Monoclinic Au9Cu from first principles

This crystal was modelled from Ag9Cu (P2/m) by replacing Ag by Au.

How was it computed?
Our DFT code relaxed the cell in r2SCAN, with our DFT code's soft PAW datasets, plane waves to 500 eV, Gaussian smearing of 0.1 eV. A copy was also relaxed with PBEsol (our DFT code).

Computing times, on virtual CPUs of a shared AMD EPYC server
Method | k-points | One run
r2SCAN (our DFT code) | 5×12×4 | 1.9 min on 1 CPU
r2SCAN (VASP) | 5×12×4 | not given
PBEsol (our DFT code) | 5×12×4 | 67 s on 1 CPU
MS-B86bl (VASP) | 5×12×4 | not given
r2SCAN+SOC (our DFT code) | 5×12×4 | 79 s on 6 CPUs
One run is the wall time to compute the 10-atom cell from scratch, at fixed geometry with those k-points, plus any analysis of its bands, orbitals and charges, which differs between methods.

The cell's proportions changed by 48% as it relaxed. The density of states is a broadened average over interpolated bands, and can be 20% or more from the value at the Fermi level itself. The k-mesh alone can make changes of about 3% in the density of states, so its trend here is hardly resolved.

What does the calculation predict?
Method | Formation energy (eV/atom) | Volume per atom (Å³) | Density of states within 0.4 eV of E_F (states/eV per atom)
r2SCAN | −0.003 | 17.01 | 0.26
PBEsol | 0.000 | 16.51 | 0.27

It has no band gap in r2SCAN. The hybrid HISS in our DFT code has no result, as it relaxes the crystal to another structure. The hybrid HSE06 in our DFT code has no result, as it relaxes the crystal to another structure.

What is known of its stability?
At 0 K, PBEsol finds no imaginary vibration at the zone centre. The machine-learned potential PET-OMat-S relaxes the crystal into a higher symmetry, or very nearly so.

Where are the atoms?
The crystal is monoclinic (P2/m). Its primitive cell in POSCAR format:
Au9Cu
1.0
7.634 0 1.3058
0 2.9697 0
-0.83 0 7.36
Cu Au
1 9
Direct
0 0 0
0.5 0.5 0.5
0.1916 0 0.5836
0.8084 0 0.4164
0.4115 0 0.1896
0.5885 0 0.8104
0.0991 0.5 0.2713
0.9009 0.5 0.7287
0.2739 0.5 0.8971
0.7261 0.5 0.1029